Relaxed structures: HfSnSi2O8

In HfSnSi2O8, one Si atom in 6 (site 1 of 2) was replaced by B, Al or In. All runs used one cell of 36 atoms, in which the atoms and the lattice relaxed.

In substituting for Si (site 1 of 2) in HfSnSi2O8 (I-4m2), 1 in 6, relaxed in PBEsol (Quantum ESPRESSO):
{"group": "I-4m2", "cell": {"a": 6.556, "c": 18.715}, "sites": [["Hf", "2b", 0, 0, 0.5], ["Hf", "4e", 0, 0, 0.1712], ["In", "2a", 0, 0, 0], ["O", "8i", 0, 0.1826, 0.6063], ["O", "8i", 0, 0.1841, 0.2731], ["O", "8i", 0, 0.1998, 0.9222], ["O", "8i", 0, 0.3107, 0.8045], ["O", "8i", 0, 0.3128, 0.475], ["O", "8i", 0, 0.3156, 0.144], ["Si", "2d", 0, 0.5, 0.75], ["Si", "4e", 0, 0, 0.3337], ["Si", "4f", 0, 0.5, 0.0836], ["Sn", "2c", 0, 0.5, 0.25], ["Sn", "4f", 0, 0.5, 0.5905]]}
